Relaxed structures: KAuSe2

In KAuSe2, every Se atom was replaced by S or Te. Each began in the structure of KAuSe2, and the atoms and the lattice relaxed within its symmetry.

KAuSe2 (P4/mbm), relaxed in SCAN (VASP):
{"group": "P4/mbm", "cell": {"a": 7.732, "c": 3.671}, "sites": [["Au", "2d", 0, 0.5, 0], ["K", "2a", 0, 0, 0], ["Se", "4h", 0.1511, 0.6511, 0.5]]}

KAuSe2 (P4/mbm), relaxed in LDA (SIESTA):
{"group": "P4/mbm", "cell": {"a": 7.411, "c": 3.671}, "sites": [["Au", "2d", 0, 0.5, 0], ["K", "2a", 0, 0, 0], ["Se", "4h", 0.1638, 0.6638, 0.5]]}

KAuS2 (P4/mbm), relaxed in SCAN (VASP):
{"group": "P4/mbm", "cell": {"a": 7.495, "c": 3.493}, "sites": [["Au", "2d", 0, 0.5, 0], ["K", "2a", 0, 0, 0], ["S", "4h", 0.1477, 0.6477, 0.5]]}

KAuTe2 (P4/mbm), relaxed in PBEsol (VASP):
{"group": "P4/mbm", "cell": {"a": 8.091, "c": 3.985}, "sites": [["Au", "2d", 0, 0.5, 0], ["K", "2a", 0, 0, 0], ["Te", "4h", 0.154, 0.654, 0.5]]}

KAuTe2 (P4/mbm), relaxed in SCAN (VASP):
{"group": "P4/mbm", "cell": {"a": 8.215, "c": 3.959}, "sites": [["Au", "2d", 0, 0.5, 0], ["K", "2a", 0, 0, 0], ["Te", "4h", 0.1506, 0.6506, 0.5]]}

KAuTe2 (P4/mbm), relaxed in LDA (SIESTA):
{"group": "P4/mbm", "cell": {"a": 7.775, "c": 3.998}, "sites": [["Au", "2d", 0, 0.5, 0], ["K", "2a", 0, 0, 0], ["Te", "4h", 0.1639, 0.6639, 0.5]]}

KAuTe2 (P4/mbm), held on the lattice of KAuSe2, relaxed in r2SCAN (VASP):
{"group": "P4/mbm", "cell": {"a": 7.776, "c": 3.695}, "sites": [["Au", "2d", 0, 0.5, 0], ["K", "2a", 0, 0, 0], ["Te", "4h", 0.17, 0.67, 0.5]]}

KAuTe2 (P4/mbm), held on the lattice of KAuSe2, relaxed in PBEsol (VASP):
{"group": "P4/mbm", "cell": {"a": 7.664, "c": 3.693}, "sites": [["Au", "2d", 0, 0.5, 0], ["K", "2a", 0, 0, 0], ["Te", "4h", 0.1718, 0.6718, 0.5]]}

KAuTe2 (P4/mbm), held on the lattice of KAuSe2, relaxed in SCAN (VASP):
{"group": "P4/mbm", "cell": {"a": 7.732, "c": 3.671}, "sites": [["Au", "2d", 0, 0.5, 0], ["K", "2a", 0, 0, 0], ["Te", "4h", 0.1681, 0.6681, 0.5]]}

KAuTe2 (P4/mbm), held on the lattice of KAuSe2, relaxed in HSE06 (VASP):
{"group": "P4/mbm", "cell": {"a": 7.888, "c": 3.691}, "sites": [["Au", "2d", 0, 0.5, 0], ["K", "2a", 0, 0, 0], ["Te", "4h", 0.1666, 0.6665, 0.5]]}
